Orthorhombic BaAu2SnS4 from first principles

The starting structure is a calculated one, made by putting other elements into a structure from the Materials Project or the Crystallography Open Database and relaxing it with the learned potential PET-OMat.

Method
The geometry is from HSE06 (our DFT code, 420 eV cutoff) under symmetry constraints. Single-point runs followed with r2SCAN+SOC (our DFT code). Values from r2SCAN (our DFT code) follow a separate relaxation.

Computing times, on virtual CPUs of a shared AMD EPYC server
Method | k-points | One run
HSE06 (our DFT code) | 5×5×5 | 79 s on 4 CPUs
r2SCAN (our DFT code) | 5×5×5 | 83 s on 1 CPU
MS0 (VASP) | 5×5×5 | not given
r2SCAN+SOC (our DFT code) | 5×5×5 | 80 s on 2 CPUs
HISS (our DFT code) | 3×3×3 | 75 s on 1 CPU
One run is the wall time to compute the 8-atom cell from scratch, at fixed geometry with those k-points, plus any analysis of its bands, orbitals and charges, which differs between methods. Semilocal runs correct the energies, forces and stresses of HISS (our DFT code) for a coarse k-mesh, and a single run's time leaves them out.

The formation energy's elemental references include the S8 molecule.

Structure
The crystal is orthorhombic (I222). Its primitive cell in POSCAR format:
BaAu2SnS4
1.0
-3.2738 4.0552 4.1008
3.2738 -4.0552 4.1008
3.2738 4.0552 -4.1008
S Sn Ba Au
4 1 1 2
Direct
0.4882 0.533 0.3772
0.1559 0.111 0.6228
0.5118 0.889 0.0448
0.8441 0.467 0.9552
0.5 0.5 0
0 0 0
0.6825 0.1825 0.5
0.3175 0.8175 0.5

Ba has 8 S at 3.27 to 3.61 Å; Sn has 4 S at 2.42 Å.

Stability
At 0 K, PBEsol in our DFT code finds no imaginary vibration at the zone centre.

Properties
Property | HSE06 | r2SCAN | r2SCAN+SOC
Band gap (eV) | 1.86 | 1.20 | 1.30
Formation energy (eV/atom) | −0.846 | −0.903 | n/a
Volume per atom (Å³) | 27.22 | 26.79 | n/a
Harmonic-mean electron mass (m_e) | n/a | 0.410 | 0.402
Harmonic-mean hole mass (m_e) | n/a | 0.60 | 0.83

In HSE06 the gap is indirect. PBEsol in our DFT code disagrees on the band gap, giving 0.62 eV.